Trigonal NbSn2S6 from first principles

The starting structure is that of SnS2 (P-3m1), with 1/3 of the Sn replaced by Nb in one ordered arrangement.

We optimised the atoms and lattice with plane-wave r2SCAN+D3(BJ) in our DFT code, keeping the symmetry. For comparison we relaxed it with rVV10 (our DFT code).

Computing times, on virtual CPUs of a shared AMD EPYC server
Method | k-points | One run
r2SCAN+D3(BJ) (our DFT code) | 5×5×5 | 24 s on 1 CPU
r2SCAN+D3(BJ) (VASP) | 5×5×5 | not given
rVV10 (our DFT code) | 5×5×5 | 15 s on 1 CPU
mBEEF (VASP) | 5×5×5 | not given
r2SCAN (our DFT code) | 5×5×5 | 22 s on 1 CPU
HSE06+D3(BJ) (our DFT code) | 5×5×5 | 47 s on 4 CPUs
PBEsol+DMFT (w2dynamics) | 6×6×6 | not given
One run is the wall time to compute the 9-atom cell from scratch, at fixed geometry with those k-points, plus any analysis of its bands, orbitals and charges, which differs between methods. DMFT's k-points and times are for primitive cells, which can have fewer atoms, and one run covers its bands and all the iterations of its loop.

The formation energy's elemental references include the S8 molecule. The density of states is a broadened average over interpolated bands, and can be 20% or more from the value at the Fermi level itself.

Trigonal, P-31m (No. 162), with a = 6.337 Å, c = 5.832 Å
S 6k (0, 0.3205, 0.245)
Nb 1a (0, 0, 0)
Sn 2c (1/3, 2/3, 0)

Formation energy (eV/atom): r2SCAN+D3(BJ) gives −0.755, rVV10 gives −0.672
Volume per atom (Å³): r2SCAN+D3(BJ) gives 22.54, rVV10 gives 23.21
Bulk modulus (GPa): rVV10 gives 36
Density of states at E_F (states/eV per atom): r2SCAN+D3(BJ) gives 0.22, rVV10 gives 0.26
Shear modulus (GPa): rVV10 gives 20
Highest phonon at Γ (cm⁻¹): rVV10 gives 323

It has no band gap in r2SCAN+D3(BJ), and the states at the Fermi level are mainly Nb d and S p. It has none in HSE06+D3(BJ) either. Dynamical mean-field theory (PBEsol+DMFT in w2dynamics; U = 3 eV and J = 0.48 eV on Nb d; a static U of 3 eV on S p) describes the paramagnet at 600 K. Such results depend on U and J, and some true Mott insulators stay metals. The paramagnet is a Fermi liquid. It has a mass enhancement of 1.1 and no large unscreened d moment.

At 0 K, rVV10 finds it unstable, with imaginary vibration at the zone centre (down to 102i cm⁻¹).